Er3Gd2Sn2P (Amm2)

The starting structure is that of Er5Ga2As (Amm2), with the Er on one of its sites replaced by Gd, As replaced by P, and Ga replaced by Sn.

VASP relaxed the atoms and the lattice in PBE+U, with PBE PAW potentials (P, Sn_d, Gd, Er_3), a 520 eV cutoff, Gaussian smearing of 0.1 eV, U = 6 eV on Gd f and 4×4×4 k-points along the computed cell's own vectors. The spins are collinear and spin–orbit coupling is left out, so no moment has an orbital part. An atom's moment is the part within a sphere round it, so the atoms' moments needn't add up to the cell's. In a test, a search of spin orders like the one below ended with antiparallel spins for three in four known antiferromagnets, and with parallel ones for seven in eight ferromagnets.

Computing times, on virtual CPUs of a shared Intel Xeon server
Method | k-points | Work | Runs | Total CPU time
PBE+U (VASP) | 4×4×4 | 1 cell of 16 atoms, relaxed | 7 | 60 h
A total includes any relaxation, mostly from another method's geometry, and further runs for band edges, spin states, other properties or references, whose cells and meshes can differ.

The 4f electrons of Er are frozen in the core, as in Er³⁺, so no computed moment includes theirs. By Hund's rules the free ion has 9 μB, from spin and orbit together, and a crystal's field can lower that. The PBE+U formation energy is against the pure elements, each relaxed by the same method, and has no fitted corrections. In a test on known compounds, such values lay typically 0.05 eV per atom from measured enthalpies, and over 0.18 in one case of ten. It doesn't show whether the crystal is stable against other compounds.

The crystal is orthorhombic (Amm2). Its 16-atom cell in fractional coordinates:
a, b, c = 6.379, 8.801, 8.801 Å; α, β, γ = 120.52°, 90°, 90°
P 0.5 0.9985 0.6241
P 0.5 0.6241 0.9985
Sn 0.5 0.3901 0.3901
Sn 0 0.0024 0.3911
Sn 0 0.3911 0.0024
Sn 0 0.6017 0.6017
Gd 0.7412 0.3309 0.6751
Gd 0.7412 0.6751 0.3309
Gd 0.2588 0.6751 0.3309
Gd 0.2588 0.3309 0.6751
Er 0.5 0.9915 0.2374
Er 0.5 0.2374 0.9915
Er 0.5 0.7642 0.7642
Er 0 0.9953 0.7557
Er 0 0.7557 0.9953
Er 0 0.2359 0.2359

Spin moments in μB, without the 4f electrons of Er, in the same order of atoms:
PBE+U: 0.00 0.00 0.00 0.00 0.00 0.00 7.05 −7.05 −7.05 7.05 −0.02 0.02 0.00 −0.01 0.01 0.00

Property | Method and value
Net spin moment of the 16-atom cell, without the 4f electrons of Er | PBE+U gives 0.00 μB
Formation energy | PBE+U gives −0.781 eV/atom
Volume | PBE+U gives 26.60 Å³ per atom

In PBE+U the state given has antiparallel spins that cancel, and no gap or one of under 0.1 eV. Its spins started with sizes of 7 μB on Gd. The crystal was first relaxed from a start with parallel spins, and two other patterns of signs were then tried at that geometry. The lower lay 2 meV per atom of Gd below the first state, so it was relaxed in its turn and is the one given. The first had parallel spins, with a net moment of 30.65 μB for this cell. So small a difference leaves the true order open. The relaxation kept the symmetry of the atoms and their starting spins. Any distortions of under 0.02 Å were then averaged out.